Relaxed structures: BaTi2O5

A uniaxial stress strained BaTi2O5 along [010]. Positive strain is tensile. The atoms and the rest of the lattice relaxed, so that the only stress is the imposed one.

BaTi2O5 (Pnma), -0.8% uniaxial strain along [010], relaxed in r2SCAN (VASP):
{"group": "Pnma", "cell": {"a": 10.318, "b": 3.893, "c": 10.964}, "sites": [["Ba", "4c", 0.0503, 0.25, 0.8251], ["O", "4c", 0.0124, 0.75, 0.6507], ["O", "4c", 0.1003, 0.25, 0.0752], ["O", "4c", 0.173, 0.75, 0.4308], ["O", "4c", 0.1975, 0.25, 0.5825], ["O", "4c", 0.2357, 0.75, 0.7799], ["Ti", "4c", 0.1454, 0.25, 0.4071], ["Ti", "4c", 0.2323, 0.75, 0.6034]]}

BaTi2O5 (Pnma), -0.8% uniaxial strain along [010], relaxed in PBEsol (VASP):
{"group": "Pnma", "cell": {"a": 10.265, "b": 3.87, "c": 10.891}, "sites": [["Ba", "4c", 0.0518, 0.25, 0.8248], ["O", "4c", 0.0122, 0.75, 0.6513], ["O", "4c", 0.0981, 0.25, 0.076], ["O", "4c", 0.1743, 0.75, 0.4309], ["O", "4c", 0.1976, 0.25, 0.5842], ["O", "4c", 0.2346, 0.75, 0.7808], ["Ti", "4c", 0.1455, 0.25, 0.4079], ["Ti", "4c", 0.2338, 0.75, 0.6039]]}

BaTi2O5 (Pnma), +0.8% uniaxial strain along [010], relaxed in r2SCAN (VASP):
{"group": "Pnma", "cell": {"a": 10.242, "b": 3.956, "c": 10.897}, "sites": [["Ba", "4c", 0.0485, 0.25, 0.824], ["O", "4c", 0.0128, 0.75, 0.6493], ["O", "4c", 0.0998, 0.25, 0.0756], ["O", "4c", 0.1721, 0.75, 0.4303], ["O", "4c", 0.1994, 0.25, 0.5831], ["O", "4c", 0.2338, 0.75, 0.7809], ["Ti", "4c", 0.1465, 0.25, 0.4082], ["Ti", "4c", 0.2313, 0.75, 0.6028]]}

BaTi2O5 (Pnma), +0.8% uniaxial strain along [010], relaxed in PBEsol (VASP):
{"group": "Pnma", "cell": {"a": 10.189, "b": 3.933, "c": 10.821}, "sites": [["Ba", "4c", 0.0501, 0.25, 0.8238], ["O", "4c", 0.0127, 0.75, 0.6501], ["O", "4c", 0.0979, 0.25, 0.0763], ["O", "4c", 0.173, 0.75, 0.4304], ["O", "4c", 0.1995, 0.25, 0.5848], ["O", "4c", 0.2327, 0.75, 0.7819], ["Ti", "4c", 0.1465, 0.25, 0.409], ["Ti", "4c", 0.2326, 0.75, 0.6034]]}

BaTi2O5 (Pnma), +1.6% uniaxial strain along [010], relaxed in r2SCAN (VASP):
{"group": "Pnma", "cell": {"a": 10.207, "b": 3.987, "c": 10.866}, "sites": [["Ba", "4c", 0.0477, 0.25, 0.8234], ["O", "4c", 0.0129, 0.75, 0.6486], ["O", "4c", 0.0995, 0.25, 0.0758], ["O", "4c", 0.172, 0.75, 0.43], ["O", "4c", 0.2002, 0.25, 0.5833], ["O", "4c", 0.2329, 0.75, 0.7814], ["Ti", "4c", 0.1471, 0.25, 0.4087], ["Ti", "4c", 0.2309, 0.75, 0.6025]]}

BaTi2O5 (Pnma), +1.6% uniaxial strain along [010], relaxed in PBEsol (VASP):
{"group": "Pnma", "cell": {"a": 10.153, "b": 3.964, "c": 10.788}, "sites": [["Ba", "4c", 0.0493, 0.25, 0.8233], ["O", "4c", 0.0129, 0.75, 0.6494], ["O", "4c", 0.0977, 0.25, 0.0765], ["O", "4c", 0.1727, 0.75, 0.4301], ["O", "4c", 0.2003, 0.25, 0.5852], ["O", "4c", 0.2318, 0.75, 0.7824], ["Ti", "4c", 0.1471, 0.25, 0.4096], ["Ti", "4c", 0.2322, 0.75, 0.6031]]}

BaTi2O5 (Pnma), +1.6% uniaxial strain along [010], other dimensions held, relaxed in r2SCAN (VASP):
{"group": "Pnma", "cell": {"a": 10.279, "b": 3.987, "c": 10.931}, "sites": [["Ba", "4c", 0.0484, 0.25, 0.8231], ["O", "4c", 0.0115, 0.75, 0.649], ["O", "4c", 0.1005, 0.25, 0.0759], ["O", "4c", 0.1729, 0.75, 0.4301], ["O", "4c", 0.1995, 0.25, 0.5822], ["O", "4c", 0.2332, 0.75, 0.7804], ["Ti", "4c", 0.1476, 0.25, 0.4078], ["Ti", "4c", 0.2312, 0.75, 0.602]]}

BaTi2O5 (Pnma), +1.6% uniaxial strain along [010], other dimensions held, relaxed in PBEsol (VASP):
{"group": "Pnma", "cell": {"a": 10.226, "b": 3.964, "c": 10.855}, "sites": [["Ba", "4c", 0.05, 0.25, 0.823], ["O", "4c", 0.0113, 0.75, 0.6497], ["O", "4c", 0.0985, 0.25, 0.0767], ["O", "4c", 0.1738, 0.75, 0.4302], ["O", "4c", 0.1997, 0.25, 0.584], ["O", "4c", 0.232, 0.75, 0.7814], ["Ti", "4c", 0.1477, 0.25, 0.4087], ["Ti", "4c", 0.2325, 0.75, 0.6026]]}
